Relaxed structures: MnF2

Biaxial strain was applied to MnF2 in the (001) plane. Positive strain is tensile. The atoms and the rest of the lattice relaxed, so that the only stress is the imposed one.

MnF2 (P42/mnm), spin-polarized, not the ground state, relaxed in PBEsol (GPAW):
{"group": "P4_2/mnm", "cell": {"a": 4.892, "c": 3.317}, "sites": [["F", "4f", 0.1947, 0.8053, 0.5], ["Mn", "2a", 0, 0, 0]]}

MnF2 (P42/mnm), +1.2% biaxial strain in the (001) plane, spin-polarized, not the ground state, relaxed in PBEsol (GPAW):
{"group": "P4_2/mnm", "cell": {"a": 4.95, "c": 3.279}, "sites": [["F", "4f", 0.1951, 0.8049, 0.5], ["Mn", "2a", 0, 0, 0]]}

MnF2 (P42/mnm), +2.4% biaxial strain in the (001) plane, spin-polarized, not the ground state, relaxed in PBEsol (GPAW):
{"group": "P4_2/mnm", "cell": {"a": 5.009, "c": 3.244}, "sites": [["F", "4f", 0.1952, 0.8048, 0.5], ["Mn", "2a", 0, 0, 0]]}

MnF2 (P42/mnm), +3.6% biaxial strain in the (001) plane, spin-polarized, not the ground state, relaxed in PBEsol (GPAW):
{"group": "P4_2/mnm", "cell": {"a": 5.068, "c": 3.211}, "sites": [["F", "4f", 0.1951, 0.8049, 0.5], ["Mn", "2a", 0, 0, 0]]}

MnF2 (P42/mnm), +3.6% biaxial strain in the (001) plane, other dimensions held, spin-polarized, not the ground state, relaxed in PBEsol (GPAW):
{"group": "P4_2/mnm", "cell": {"a": 5.068, "c": 3.317}, "sites": [["F", "4f", 0.1918, 0.8082, 0.5], ["Mn", "2a", 0, 0, 0]]}
